Relaxed structures: YAlO3

In YAlO3, every Al atom was replaced by Ga or In. Each began in the structure of YAlO3, and the atoms and the lattice relaxed within its symmetry.

YAlO3 (R32), relaxed in LDA (VASP):
{"group": "R32", "cell": {"a": 5.299, "c": 13.631}, "sites": [["Al", "6c", 0, 0, 0.1023], ["O", "9d", 0, 0.7368, 0], ["O", "9e", 0, 0.3428, 0.5], ["Y", "6c", 0, 0, 0.3891]]}

YGaO3 (R32), relaxed in PBE (our DFT code):
{"group": "R32", "cell": {"a": 5.45, "c": 14.464}, "sites": [["Ga", "6c", 0, 0, 0.1038], ["O", "9d", 0, 0.7268, 0], ["O", "9e", 0, 0.33, 0.5], ["Y", "6c", 0, 0, 0.391]]}

YInO3 (R32), relaxed in PBE (our DFT code):
{"group": "R32", "cell": {"a": 5.668, "c": 15.184}, "sites": [["In", "6c", 0, 0, 0.1056], ["O", "9d", 0, 0.7101, 0], ["O", "9e", 0, 0.3029, 0.5], ["Y", "6c", 0, 0, 0.3921]]}

YInO3 (R32), relaxed in LDA (VASP):
{"group": "R32", "cell": {"a": 5.565, "c": 14.84}, "sites": [["In", "6c", 0, 0, 0.1059], ["O", "9d", 0, 0.7123, 0], ["O", "9e", 0, 0.3027, 0.5], ["Y", "6c", 0, 0, 0.3918]]}

YGaO3 (R32), held on the lattice of YAlO3, relaxed in PBE (our DFT code):
{"group": "R32", "cell": {"a": 5.379, "c": 13.943}, "sites": [["Ga", "6c", 0, 0, 0.1051], ["O", "9d", 0, 0.7287, 0], ["O", "9e", 0, 0.3307, 0.5], ["Y", "6c", 0, 0, 0.389]]}

YGaO3 (R32), held on the lattice of YAlO3, relaxed in LDA (VASP):
{"group": "R32", "cell": {"a": 5.299, "c": 13.631}, "sites": [["Ga", "6c", 0, 0, 0.1054], ["O", "9d", 0, 0.7306, 0], ["O", "9e", 0, 0.3313, 0.5], ["Y", "6c", 0, 0, 0.3885]]}

YGaO3 (R32), held on the lattice of YAlO3, relaxed in r2SCAN (our DFT code):
{"group": "R32", "cell": {"a": 5.349, "c": 13.766}, "sites": [["Ga", "6c", 0, 0, 0.1049], ["O", "9d", 0, 0.7307, 0], ["O", "9e", 0, 0.3335, 0.5], ["Y", "6c", 0, 0, 0.3885]]}
